Tetragonal Ti4Fe2IrRh from first principles

Ti4Fe2IrRh was modelled from Ti2FeIr (Fm-3m) by making a 2 + 2 superlattice of Ir and Rh (001) planes.

We optimised the atoms and lattice with plane-wave PBEsol in VASP, keeping the symmetry. We then ran r2SCAN (GPAW) on the result.

Computing times, on virtual CPUs of a shared Intel Xeon server
Method | k-points | One run
PBEsol (VASP) | 7×7×3 | not given
r2SCAN (GPAW) | 7×7×3 | 11 min on 8 CPUs
PBEsol+DMFT (w2dynamics) | 8×8×4 | not given
One run is the wall time to compute the 16-atom cell from scratch, at fixed geometry with those k-points, plus any analysis of its bands, orbitals and charges, which differs between methods. DMFT's k-points and times are for primitive cells, which can have fewer atoms, and one run covers its bands and all the iterations of its loop.

The anisotropy is the energy with the spins across an axis, as a mean over such directions, less that with them along it. Here that axis is the crystal's main axis of symmetry. It is the spin-orbit part alone, with no dipolar or shape energy, for a perfectly ordered crystal at 0 K, from the magnetic force theorem on a finer k-mesh than the one listed (in the first method, 15×15×6). In tests on 17 metals, PBEsol gave the measured sign for 16, but came within a factor of two for only 10. Bulk Ti4Fe2IrRh (2 + 2 superlattice) was computed with parallel spins. At its relaxed geometry under PBEsol, one antiparallel start ends within 15 meV per magnetic atom, so the true order is left open.

The crystal is tetragonal (P4/nmm). Its primitive cell in POSCAR format:
Ti4Fe2IrRh
1.0
4.2562 0 0
0 4.2562 0
0 0 12.008
Ti Fe Rh Ir
8 4 2 2
Direct
0.5 0 0.125
0.5 0 0.625
0 0.5 0.3743
0 0.5 0.8757
0 0.5 0.125
0 0.5 0.625
0.5 0 0.3743
0.5 0 0.8757
0 0 0.0007
0 0 0.4993
0.5 0.5 0.2493
0.5 0.5 0.7507
0.5 0.5 0.0007
0 0 0.2493
0.5 0.5 0.4994
0 0 0.7506

Property | Method and value
Formation energy (eV/atom) | PBEsol gives −0.631
Spin moment per atom (μB) | PBEsol gives 0.17, r2SCAN gives 0.21
Volume per atom (Å³) | PBEsol gives 13.60
Magnetocrystalline anisotropy (positive for an easy axis), in meV/atom | PBEsol gives −0.007

It has no band gap in PBEsol, and the states at the Fermi level are mainly Ti d and Fe d. Dynamical mean-field theory (PBEsol+DMFT in w2dynamics; U = 6.6 eV and J = 0.82 eV on Fe d; U = 4.5 eV and J = 0.67 eV on Rh d; U = 3.7 eV and J = 0.57 eV on Ti d) describes the paramagnet at 600 K. Such results depend on U and J. The paramagnet is a Fermi liquid. It has a mass enhancement of 1.7 and unscreened d moments of up to 0.8 μB.